Relaxed structures: Hf2TaS3Te3

In a sheet of Hf2TaS3Te3, one Te atom in 9 (site 2 of 3) was replaced by P, Sb or Bi. All runs used one cell of 27 atoms, in which the atoms and the in-plane lattice relaxed.

A sheet of Hf2TaS3Te3, relaxed in r2SCAN:
27
Lattice="2.0987 -10.9072 0 8.3945 7.2707 0 0 0 16.8549" pbc="T T F"
Te 3.58 -6.852 6.498
Te 2.88 -3.216 6.498
Te 2.181 0.42 6.498
S 9.027 -2.033 7.022
S 8.328 1.602 7.022
S 7.628 5.238 7.022
S 6.282 -4.447 7.128
S 5.583 -0.811 7.128
S 4.883 2.825 7.128
Ta 4.873 -8.488 8.402
Hf 1.414 -7.269 8.355
Hf 7.685 -6.062 8.449
Ta 4.174 -4.852 8.402
Hf 0.714 -3.633 8.355
Hf 6.985 -2.426 8.449
Ta 3.474 -1.217 8.402
Hf 0.015 0.003 8.355
Hf 6.286 1.209 8.449
S 2.848 -8.878 9.718
S 2.148 -5.242 9.718
S 1.449 -1.606 9.718
Te 5.481 -6.486 10.284
Te 8.478 -4.024 10.349
Te 4.782 -2.85 10.284
Te 7.778 -0.389 10.349
Te 4.082 0.785 10.284
Te 7.078 3.247 10.349

A sheet of Hf2TaS3Te3, relaxed in PBEsol:
27
Lattice="2.0491 -10.6494 0 8.2223 7.1039 0 0 0 16.8549" pbc="T T F"
Te 3.499 -6.689 6.493
Te 2.816 -3.139 6.493
Te 2.133 0.41 6.493
S 8.85 -1.978 6.991
S 8.167 1.571 6.991
S 7.484 5.121 6.991
S 6.138 -4.341 7.08
S 5.455 -0.791 7.08
S 4.772 2.759 7.08
Ta 4.764 -8.287 8.413
Hf 1.385 -7.096 8.371
Hf 7.521 -5.915 8.42
Ta 4.081 -4.737 8.413
Hf 0.702 -3.546 8.371
Hf 6.838 -2.366 8.42
Ta 3.398 -1.187 8.413
Hf 0.018 0.004 8.371
Hf 6.155 1.184 8.42
S 2.776 -8.669 9.774
S 2.093 -5.119 9.774
S 1.41 -1.569 9.774
Te 5.382 -6.327 10.302
Te 4.699 -2.777 10.302
Te 4.016 0.773 10.302
Te 8.284 -3.928 10.361
Te 7.601 -0.378 10.361
Te 6.918 3.172 10.361

A sheet of Hf2TaS3Te3, relaxed in r2SCAN+D3(BJ):
27
Lattice="2.0891 -10.8572 0 8.3535 7.2369 0 0 0 16.8549" pbc="T T F"
Te 3.563 -6.821 6.496
Te 2.866 -3.202 6.496
Te 2.17 0.418 6.496
S 8.982 -2.025 7.015
S 8.286 1.594 7.015
S 7.59 5.213 7.015
S 6.254 -4.426 7.121
S 5.557 -0.807 7.121
S 4.861 2.812 7.121
Ta 4.852 -8.449 8.403
Hf 1.408 -7.235 8.354
Hf 7.649 -6.034 8.45
Ta 4.156 -4.83 8.403
Hf 0.712 -3.616 8.354
Hf 6.952 -2.415 8.45
Ta 3.46 -1.211 8.403
Hf 0.015 0.003 8.354
Hf 6.256 1.204 8.45
S 2.832 -8.838 9.725
S 2.135 -5.219 9.725
S 1.439 -1.6 9.725
Te 5.454 -6.457 10.289
Te 4.757 -2.838 10.289
Te 4.061 0.781 10.289
Te 8.437 -4.006 10.354
Te 7.741 -0.387 10.354
Te 7.045 3.232 10.354

A sheet of Hf2TaS3Te3, relaxed in HSE06:
27
Lattice="2.0935 -10.8804 0 8.3651 7.2512 0 0 0 16.8549" pbc="T T F"
Te 3.571 -6.835 6.502
Te 2.874 -3.208 6.502
Te 2.176 0.419 6.502
S 8.997 -2.03 7.014
S 8.299 1.597 7.014
S 7.602 5.224 7.014
S 6.252 -4.439 7.12
S 5.554 -0.812 7.12
S 4.856 2.815 7.12
Ta 4.863 -8.467 8.406
Hf 1.413 -7.25 8.353
Ta 4.165 -4.84 8.406
Hf 0.716 -3.623 8.353
Ta 3.467 -1.213 8.406
Hf 0.018 0.003 8.353
Hf 7.658 -6.049 8.452
Hf 6.96 -2.422 8.452
Hf 6.262 1.205 8.452
S 2.844 -8.856 9.723
S 2.146 -5.229 9.723
S 1.448 -1.602 9.723
Te 5.464 -6.471 10.288
Te 8.448 -4.016 10.347
Te 4.767 -2.844 10.288
Te 7.75 -0.389 10.347
Te 4.069 0.783 10.288
Te 7.052 3.238 10.347

A sheet of Hf2TaS3Te3, relaxed in HSE12s:
27
Lattice="2.0985 -10.9065 0 8.3739 7.2664 0 0 0 16.8549" pbc="T T F"
Te 3.582 -6.851 6.507
Te 2.882 -3.215 6.507
Te 2.183 0.42 6.507
S 9.007 -2.037 7.021
S 8.308 1.598 7.021
S 7.608 5.234 7.021
S 6.262 -4.45 7.129
S 5.563 -0.815 7.129
S 4.863 2.821 7.129
Ta 4.873 -8.488 8.404
Hf 1.416 -7.268 8.351
Ta 4.173 -4.852 8.404
Hf 0.716 -3.632 8.351
Ta 3.474 -1.217 8.404
Hf 0.017 0.003 8.351
Hf 7.669 -6.065 8.457
Hf 6.969 -2.429 8.457
Hf 6.27 1.206 8.457
S 2.85 -8.877 9.712
S 2.151 -5.241 9.712
S 1.451 -1.606 9.712
Te 5.466 -6.488 10.281
Te 8.46 -4.027 10.344
Te 4.766 -2.853 10.281
Te 7.76 -0.392 10.344
Te 4.067 0.782 10.281
Te 7.061 3.244 10.344

P substituting for Te (site 2 of 3) in a sheet of Hf2TaS3Te3, 1 in 9, relaxed in r2SCAN:
27
Lattice="2.0956 -10.891 0 8.3853 7.2605 0 0 0 16.8549" pbc="T T F"
Te 2.147 0.413 6.471
Te 3.603 -6.86 6.551
Te 2.895 -3.184 6.551
S 9.013 -2.032 7.048
S 8.309 1.599 7.034
S 7.615 5.232 7.048
S 5.593 -0.839 7.086
S 4.882 2.855 7.086
S 6.279 -4.439 7.161
Hf 1.396 -7.257 8.367
Ta 4.181 -4.843 8.408
Hf 0.699 -3.634 8.367
Hf 0.01 0.002 8.391
Hf 6.203 1.193 8.438
Hf 6.972 -2.41 8.478
Ta 3.499 -1.054 8.454
Ta 2.859 2.277 8.454
Hf 5.58 4.825 8.478
S 2.863 -8.862 9.726
S 2.138 -5.236 9.726
S 1.465 -1.599 9.726
P 4.114 0.792 9.891
Te 5.463 -6.525 10.287
Te 4.747 -2.804 10.287
Te 8.469 -4.018 10.379
Te 7.733 -0.367 10.361
Te 7.044 3.21 10.361

P substituting for Te (site 2 of 3) in a sheet of Hf2TaS3Te3, 1 in 9, relaxed in PBEsol:
27
Lattice="2.0426 -10.6158 0 8.2186 7.0858 0 0 0 16.8549" pbc="T T F"
Te 3.517 -6.684 6.54
Te 2.829 -3.104 6.54
Te 2.104 0.405 6.47
S 8.837 -1.971 7.011
S 5.464 -0.816 7.036
S 8.146 1.567 7.008
S 4.771 2.785 7.036
S 7.474 5.11 7.011
S 6.135 -4.324 7.11
Hf 1.364 -7.079 8.385
Ta 4.087 -4.718 8.432
Hf 0.682 -3.536 8.385
Hf 6.824 -2.345 8.445
Hf 0.016 0.003 8.4
Hf 6.078 1.169 8.413
Hf 5.466 4.71 8.445
Ta 3.427 -1.051 8.456
Ta 2.792 2.247 8.456
S 2.79 -8.636 9.783
S 2.085 -5.103 9.783
S 1.429 -1.562 9.783
P 4.037 0.777 9.921
Te 5.376 -6.351 10.311
Te 4.678 -2.724 10.311
Te 8.282 -3.911 10.388
Te 7.558 -0.35 10.377
Te 6.888 3.13 10.377

P substituting for Te (site 2 of 3) in a sheet of Hf2TaS3Te3, 1 in 9, relaxed in r2SCAN+D3(BJ):
27
Lattice="2.0853 -10.8375 0 8.3466 7.2253 0 0 0 16.8549" pbc="T T F"
Te 3.584 -6.825 6.548
Te 2.881 -3.17 6.548
Te 2.137 0.411 6.468
S 8.97 -2.021 7.04
S 8.271 1.591 7.028
S 7.58 5.206 7.04
S 5.568 -0.834 7.078
S 4.861 2.841 7.078
S 6.251 -4.417 7.153
Hf 1.389 -7.222 8.369
Ta 4.162 -4.819 8.413
Hf 0.695 -3.616 8.369
Hf 0.01 0.002 8.389
Hf 6.174 1.188 8.438
Hf 6.939 -2.399 8.476
Ta 3.483 -1.054 8.453
Ta 2.843 2.271 8.453
Hf 5.553 4.802 8.476
S 2.847 -8.82 9.734
S 2.126 -5.21 9.735
S 1.456 -1.591 9.734
P 4.094 0.788 9.894
Te 5.44 -6.493 10.293
Te 4.727 -2.789 10.293
Te 8.431 -3.997 10.382
Te 7.697 -0.365 10.366
Te 7.012 3.195 10.366

P substituting for Te (site 2 of 3) in a sheet of Hf2TaS3Te3, 1 in 9, relaxed in HSE06:
27
Lattice="2.0892 -10.8581 0 8.3616 7.2389 0 0 0 16.8549" pbc="T T F"
Te 2.141 0.412 6.469
Te 3.599 -6.84 6.562
Te 2.893 -3.171 6.562
S 8.99 -2.026 7.042
S 8.293 1.596 7.021
S 7.596 5.218 7.042
S 6.251 -4.427 7.15
S 5.569 -0.841 7.074
S 4.859 2.848 7.074
Hf 1.395 -7.229 8.37
Ta 4.19 -4.824 8.418
Hf 0.702 -3.628 8.37
Hf 0.007 0.001 8.396
Hf 6.179 1.189 8.427
Hf 6.954 -2.399 8.48
Ta 3.479 -1.044 8.453
Ta 2.843 2.26 8.453
Hf 5.568 4.809 8.48
S 2.858 -8.833 9.736
S 2.133 -5.22 9.734
S 1.465 -1.595 9.736
P 4.114 0.792 9.895
Te 5.443 -6.509 10.29
Te 4.728 -2.794 10.29
Te 8.442 -4.006 10.38
Te 7.703 -0.367 10.357
Te 7.016 3.199 10.357

P substituting for Te (site 2 of 3) in a sheet of Hf2TaS3Te3, 1 in 9, relaxed in HSE12s:
27
Lattice="2.0935 -10.8802 0 8.3695 7.2519 0 0 0 16.8549" pbc="T T F"
Te 2.146 0.413 6.478
Te 3.609 -6.853 6.564
Te 2.902 -3.177 6.564
S 8.998 -2.032 7.049
S 8.3 1.597 7.028
S 7.602 5.226 7.049
S 5.575 -0.842 7.084
S 4.864 2.851 7.084
S 6.261 -4.437 7.158
Hf 1.396 -7.247 8.367
Ta 4.185 -4.836 8.413
Hf 0.701 -3.632 8.367
Hf 0.007 0.001 8.396
Hf 6.19 1.191 8.432
Hf 6.96 -2.408 8.482
Ta 3.489 -1.046 8.454
Ta 2.852 2.266 8.454
Hf 5.569 4.819 8.482
S 2.864 -8.853 9.725
S 2.139 -5.23 9.724
S 1.468 -1.597 9.725
P 4.112 0.791 9.892
Te 5.446 -6.522 10.282
Te 4.73 -2.802 10.282
Te 8.448 -4.016 10.377
Te 7.716 -0.368 10.353
Te 7.029 3.205 10.353

Sb substituting for Te (site 2 of 3) in a sheet of Hf2TaS3Te3, 1 in 9, relaxed in r2SCAN:
27
Lattice="2.0941 -10.8832 0 8.4112 7.2615 0 0 0 16.8549" pbc="T T F"
Te 3.604 -6.851 6.527
Te 2.898 -3.184 6.527
Te 2.183 0.42 6.495
S 9.033 -2.026 7.016
S 8.336 1.604 7.003
S 7.636 5.233 7.016
S 6.291 -4.433 7.134
S 5.592 -0.824 7.102
S 4.887 2.84 7.102
Hf 1.399 -7.265 8.348
Hf 0.697 -3.618 8.348
Ta 4.161 -4.842 8.392
Ta 3.503 -1.131 8.432
Hf 0.008 0.002 8.367
Hf 6.286 1.21 8.403
Ta 2.834 2.35 8.432
Hf 7.691 -6.044 8.451
Hf 6.993 -2.417 8.451
S 2.836 -8.859 9.711
S 2.144 -5.23 9.708
S 1.44 -1.604 9.711
Te 5.488 -6.489 10.282
Te 4.783 -2.821 10.282
Te 7.77 -0.366 10.337
Sb 4.099 0.789 10.35
Te 7.079 3.223 10.337
Te 8.486 -4.01 10.352

Sb substituting for Te (site 2 of 3) in a sheet of Hf2TaS3Te3, 1 in 9, relaxed in PBEsol:
27
Lattice="2.0266 -10.5328 0 8.257 7.0501 0 0 0 16.8549" pbc="T T F"
Te 3.504 -6.612 6.511
Te 2.827 -3.092 6.511
Te 2.129 0.41 6.473
S 8.853 -1.934 6.981
S 5.46 -0.795 7.039
S 8.185 1.575 6.966
S 4.775 2.764 7.039
S 7.503 5.081 6.981
S 6.131 -4.282 7.084
Hf 1.363 -7.024 8.379
Ta 4.08 -4.676 8.432
Hf 0.686 -3.504 8.379
Hf 6.852 -2.321 8.423
Ta 3.416 -1.13 8.41
Hf 0.011 0.002 8.378
Hf 6.166 1.186 8.357
Ta 2.753 2.317 8.41
Hf 5.502 4.698 8.423
S 2.763 -8.577 9.777
S 2.088 -5.06 9.786
S 1.41 -1.543 9.777
Te 5.393 -6.282 10.325
Te 4.703 -2.698 10.325
Te 8.297 -3.865 10.369
Te 7.588 -0.334 10.355
Sb 4.044 0.778 10.371
Te 6.922 3.126 10.355

Sb substituting for Te (site 2 of 3) in a sheet of Hf2TaS3Te3, 1 in 9, relaxed in r2SCAN+D3(BJ):
27
Lattice="2.0796 -10.8082 0 8.3796 7.2165 0 0 0 16.8549" pbc="T T F"
Te 3.584 -6.801 6.521
Te 2.884 -3.163 6.521
Te 2.172 0.418 6.489
S 8.992 -2.008 7.008
S 8.301 1.597 6.996
S 7.605 5.201 7.008
S 6.261 -4.399 7.128
S 5.568 -0.817 7.092
S 4.867 2.825 7.092
Hf 1.39 -7.214 8.349
Hf 0.694 -3.594 8.349
Ta 4.145 -4.807 8.399
Ta 3.487 -1.128 8.427
Hf 0.009 0.002 8.367
Hf 6.261 1.205 8.4
Ta 2.819 2.341 8.427
Hf 7.658 -5.999 8.451
Hf 6.964 -2.396 8.451
S 2.819 -8.798 9.72
S 2.131 -5.194 9.719
S 1.433 -1.593 9.72
Te 5.465 -6.445 10.292
Te 4.762 -2.796 10.292
Te 7.737 -0.359 10.342
Te 7.051 3.204 10.342
Te 8.451 -3.978 10.358
Sb 4.082 0.786 10.355

Sb substituting for Te (site 2 of 3) in a sheet of Hf2TaS3Te3, 1 in 9, relaxed in HSE06:
27
Lattice="2.0859 -10.8409 0 8.3825 7.234 0 0 0 16.8549" pbc="T T F"
Te 3.597 -6.825 6.531
Te 2.893 -3.169 6.531
Te 2.179 0.419 6.504
S 9.005 -2.018 7.007
S 8.311 1.599 6.992
S 7.613 5.216 7.007
S 6.262 -4.416 7.122
S 5.563 -0.826 7.086
S 4.859 2.831 7.086
Hf 1.396 -7.24 8.349
Hf 0.695 -3.599 8.349
Hf 7.66 -6.02 8.45
Ta 4.144 -4.824 8.398
Hf 6.965 -2.408 8.45
Ta 3.496 -1.122 8.438
Hf 0.009 0.002 8.374
Hf 6.267 1.206 8.393
Ta 2.83 2.339 8.438
S 2.827 -8.822 9.724
S 2.14 -5.209 9.718
S 1.437 -1.6 9.724
Te 5.471 -6.464 10.284
Te 4.768 -2.808 10.284
Te 7.736 -0.362 10.333
Te 7.049 3.206 10.333
Te 8.45 -3.995 10.354
Sb 4.084 0.786 10.358

Sb substituting for Te (site 2 of 3) in a sheet of Hf2TaS3Te3, 1 in 9, relaxed in HSE12s:
27
Lattice="2.0884 -10.8535 0 8.3941 7.2428 0 0 0 16.8549" pbc="T T F"
Te 3.604 -6.832 6.536
Te 2.9 -3.172 6.536
Te 2.184 0.42 6.505
S 9.015 -2.021 7.014
S 8.321 1.601 6.998
S 7.622 5.222 7.014
S 6.267 -4.422 7.13
S 5.569 -0.827 7.094
S 4.865 2.834 7.094
Hf 1.398 -7.246 8.346
Hf 0.698 -3.606 8.346
Ta 4.156 -4.828 8.399
Ta 3.499 -1.121 8.437
Hf 0.008 0.002 8.371
Hf 6.272 1.207 8.395
Ta 2.833 2.339 8.437
Hf 7.671 -6.027 8.452
Hf 6.975 -2.41 8.452
S 2.833 -8.832 9.713
S 2.144 -5.215 9.708
S 1.442 -1.601 9.713
Te 5.475 -6.472 10.279
Te 4.77 -2.812 10.279
Te 7.747 -0.363 10.33
Te 7.06 3.212 10.33
Te 8.463 -3.999 10.351
Sb 4.089 0.787 10.355

Bi substituting for Te (site 2 of 3) in a sheet of Hf2TaS3Te3, 1 in 9, relaxed in r2SCAN:
27
Lattice="2.0764 -10.7912 0 8.4394 7.2192 0 0 0 16.8549" pbc="T T F"
Te 3.588 -6.776 6.514
Te 2.893 -3.167 6.514
Te 2.183 0.42 6.48
S 9.04 -1.988 7.006
S 8.365 1.609 6.991
S 7.657 5.2 7.006
S 6.279 -4.387 7.13
S 5.593 -0.809 7.09
S 4.893 2.827 7.09
Hf 1.391 -7.201 8.36
Hf 7.699 -5.977 8.443
Ta 4.157 -4.795 8.411
Hf 0.696 -3.588 8.36
Hf 7.008 -2.384 8.443
Ta 3.495 -1.158 8.394
Hf 0.007 0.001 8.361
Hf 6.317 1.216 8.375
Ta 2.815 2.372 8.394
S 2.831 -8.789 9.716
S 2.141 -5.183 9.729
S 1.444 -1.579 9.716
Te 5.498 -6.44 10.301
Te 4.792 -2.77 10.301
Te 7.779 -0.348 10.336
Te 7.094 3.209 10.336
Te 8.494 -3.961 10.351
Bi 4.116 0.792 10.467

Bi substituting for Te (site 2 of 3) in a sheet of Hf2TaS3Te3, 1 in 9, relaxed in PBEsol:
27
Lattice="2.0256 -10.5272 0 8.2509 7.046 0 0 0 16.8549" pbc="T T F"
Te 3.491 -6.598 6.501
Te 2.818 -3.105 6.501
Te 2.125 0.409 6.471
S 8.848 -1.93 6.979
S 5.456 -0.793 7.037
S 8.193 1.576 6.961
S 4.772 2.761 7.037
S 7.5 5.076 6.979
S 6.123 -4.28 7.079
Hf 6.184 1.19 8.338
Ta 4.755 -8.185 8.38
Hf 1.373 -7.021 8.383
Hf 7.525 -5.829 8.418
Ta 4.076 -4.674 8.435
Hf 0.695 -3.499 8.383
Hf 6.85 -2.322 8.418
Ta 3.403 -1.162 8.38
Hf 0.008 0.002 8.376
S 2.766 -8.579 9.782
S 2.086 -5.057 9.794
S 1.41 -1.534 9.782
Te 5.39 -6.283 10.328
Te 4.699 -2.693 10.328
Te 8.289 -3.864 10.367
Te 7.579 -0.336 10.352
Te 6.913 3.124 10.352
Bi 4.043 0.778 10.475

Bi substituting for Te (site 2 of 3) in a sheet of Hf2TaS3Te3, 1 in 9, relaxed in r2SCAN+D3(BJ):
27
Lattice="2.0624 -10.7184 0 8.4077 7.1754 0 0 0 16.8549" pbc="T T F"
Te 3.568 -6.727 6.508
Te 2.879 -3.148 6.508
Te 2.172 0.418 6.474
S 8.999 -1.97 6.999
S 8.329 1.603 6.983
S 7.626 5.169 6.999
S 6.25 -4.355 7.123
S 5.57 -0.802 7.081
S 4.875 2.812 7.081
Hf 1.383 -7.15 8.361
Hf 7.667 -5.934 8.444
Ta 4.144 -4.76 8.415
Hf 0.694 -3.566 8.361
Hf 6.98 -2.363 8.444
Ta 3.477 -1.157 8.388
Hf 0.006 0.001 8.36
Hf 6.291 1.21 8.374
Ta 2.8 2.365 8.388
S 2.815 -8.729 9.725
S 2.128 -5.148 9.74
S 1.437 -1.568 9.725
Te 5.472 -6.398 10.311
Te 4.77 -2.747 10.311
Te 7.747 -0.341 10.342
Te 7.067 3.192 10.342
Te 8.46 -3.93 10.357
Bi 4.099 0.789 10.47

Bi substituting for Te (site 2 of 3) in a sheet of Hf2TaS3Te3, 1 in 9, relaxed in HSE06:
27
Lattice="2.0587 -10.6994 0 8.4255 7.1689 0 0 0 16.8549" pbc="T T F"
Te 3.574 -6.712 6.513
Te 2.887 -3.14 6.513
Te 2.18 0.42 6.487
S 9.017 -1.961 6.995
S 8.35 1.607 6.976
S 7.646 5.167 6.995
S 6.244 -4.346 7.116
S 5.565 -0.804 7.068
S 4.869 2.812 7.068
Hf 1.379 -7.137 8.365
Hf 7.674 -5.919 8.44
Ta 4.143 -4.751 8.422
Hf 0.691 -3.56 8.365
Hf 6.988 -2.355 8.44
Ta 3.485 -1.16 8.393
Hf 0.009 0.002 8.366
Hf 6.299 1.212 8.365
Ta 2.805 2.371 8.393
S 2.818 -8.71 9.732
S 2.134 -5.137 9.75
S 1.444 -1.566 9.732
Te 5.482 -6.384 10.314
Te 4.781 -2.737 10.314
Te 7.752 -0.336 10.335
Te 7.074 3.188 10.335
Te 8.463 -3.919 10.354
Bi 4.114 0.792 10.47

Bi substituting for Te (site 2 of 3) in a sheet of Hf2TaS3Te3, 1 in 9, relaxed in HSE12s:
27
Lattice="2.0657 -10.7358 0 8.429 7.1885 0 0 0 16.8549" pbc="T T F"
Te 3.585 -6.738 6.52
Te 2.894 -3.149 6.52
Te 2.184 0.42 6.491
S 9.025 -1.973 7.002
S 8.354 1.607 6.984
S 7.648 5.181 7.002
S 6.252 -4.364 7.124
S 5.57 -0.809 7.08
S 4.873 2.818 7.08
Hf 1.384 -7.162 8.36
Hf 7.681 -5.942 8.443
Ta 4.15 -4.768 8.42
Hf 0.693 -3.572 8.36
Hf 6.993 -2.367 8.443
Ta 3.489 -1.156 8.396
Hf 0.008 0.002 8.365
Hf 6.303 1.213 8.369
Ta 2.811 2.368 8.396
S 2.825 -8.739 9.72
S 2.14 -5.155 9.736
S 1.446 -1.572 9.72
Te 5.486 -6.407 10.304
Te 4.783 -2.751 10.304
Te 7.76 -0.34 10.33
Te 7.08 3.196 10.33
Te 8.473 -3.936 10.35
Bi 4.112 0.791 10.467
